Relaxed structures: Ge2Sb2SeTe4

Biaxial strain was applied to Ge2Sb2SeTe4 in the (010) plane. Positive strain is tensile. Indices refer to the conventional cell of the ordered crystal (Cm). The atoms and the rest of the lattice relaxed, so that the only stress is the imposed one.

Ge2Sb2SeTe4 (Cm), unstable to distortion according to a learned potential, relaxed in PBEsol (VASP):
{"group": "Cm", "cell": {"a": 13.265, "b": 5.95, "c": 9.34, "beta": 134.58}, "sites": [["Ge", "2a", 0.0947, 0, 0.8185], ["Ge", "2a", 0.4913, 0, 0.9688], ["Sb", "2a", 0.1937, 0.5, 0.5846], ["Sb", "2a", 0.3224, 0, 0.4175], ["Se", "2a", 0.0905, 0.5, 0.7983], ["Te", "2a", 0.0024, 0, 0.0106], ["Te", "2a", 0.2008, 0, 0.61], ["Te", "2a", 0.3067, 0.5, 0.4041], ["Te", "2a", 0.3976, 0, 0.1877]]}

Ge2Sb2SeTe4 (Cm), -1.5% biaxial strain in the (010) plane, relaxed in PBEsol (VASP):
{"group": "Cm", "cell": {"a": 13.06, "b": 5.957, "c": 9.196, "beta": 134.59}, "sites": [["Ge", "2a", 0.0988, 0, 0.8228], ["Ge", "2a", 0.49, 0, 0.9723], ["Sb", "2a", 0.2008, 0.5, 0.5914], ["Sb", "2a", 0.3259, 0, 0.4248], ["Se", "2a", 0.0953, 0.5, 0.8038], ["Te", "2a", 0.192, 0, 0.5986], ["Te", "2a", 0.3041, 0.5, 0.393], ["Te", "2a", 0.394, 0, 0.1818], ["Te", "2a", 0.499, 0.5, 0.0114]]}

Ge2Sb2SeTe4 (Cm), -3% biaxial strain in the (010) plane, relaxed in PBEsol (VASP):
{"group": "Cm", "cell": {"a": 12.861, "b": 5.969, "c": 9.056, "beta": 134.59}, "sites": [["Ge", "2a", 0.0967, 0, 0.8209], ["Ge", "2a", 0.4905, 0, 0.975], ["Sb", "2a", 0.1994, 0.5, 0.5898], ["Sb", "2a", 0.3261, 0, 0.4283], ["Se", "2a", 0.1014, 0.5, 0.8098], ["Te", "2a", 0.1881, 0, 0.5934], ["Te", "2a", 0.3061, 0.5, 0.3889], ["Te", "2a", 0.3933, 0, 0.1791], ["Te", "2a", 0.4984, 0.5, 0.0147]]}

Ge2Sb2SeTe4 (Cm), -4.5% biaxial strain in the (010) plane, relaxed in PBEsol (VASP):
{"group": "Cm", "cell": {"a": 12.662, "b": 6.006, "c": 8.916, "beta": 134.59}, "sites": [["Ge", "2a", 0.0936, 0, 0.8185], ["Ge", "2a", 0.4911, 0, 0.9758], ["Sb", "2a", 0.199, 0.5, 0.5887], ["Sb", "2a", 0.3257, 0, 0.43], ["Se", "2a", 0.1076, 0.5, 0.8158], ["Te", "2a", 0.1847, 0, 0.5895], ["Te", "2a", 0.3076, 0.5, 0.3855], ["Te", "2a", 0.3926, 0, 0.1765], ["Te", "2a", 0.4981, 0.5, 0.0198]]}

Ge2Sb2SeTe4 (Cm), -4.5% biaxial strain in the (010) plane, other dimensions held, relaxed in PBEsol (VASP):
{"group": "Cm", "cell": {"a": 12.662, "b": 5.949, "c": 8.916, "beta": 134.59}, "sites": [["Ge", "2a", 0.0942, 0, 0.8191], ["Ge", "2a", 0.4909, 0, 0.9754], ["Sb", "2a", 0.1996, 0.5, 0.5893], ["Sb", "2a", 0.3263, 0, 0.4302], ["Se", "2a", 0.1074, 0.5, 0.8159], ["Te", "2a", 0.1842, 0, 0.5895], ["Te", "2a", 0.3074, 0.5, 0.3846], ["Te", "2a", 0.3924, 0, 0.1767], ["Te", "2a", 0.4975, 0.5, 0.0194]]}
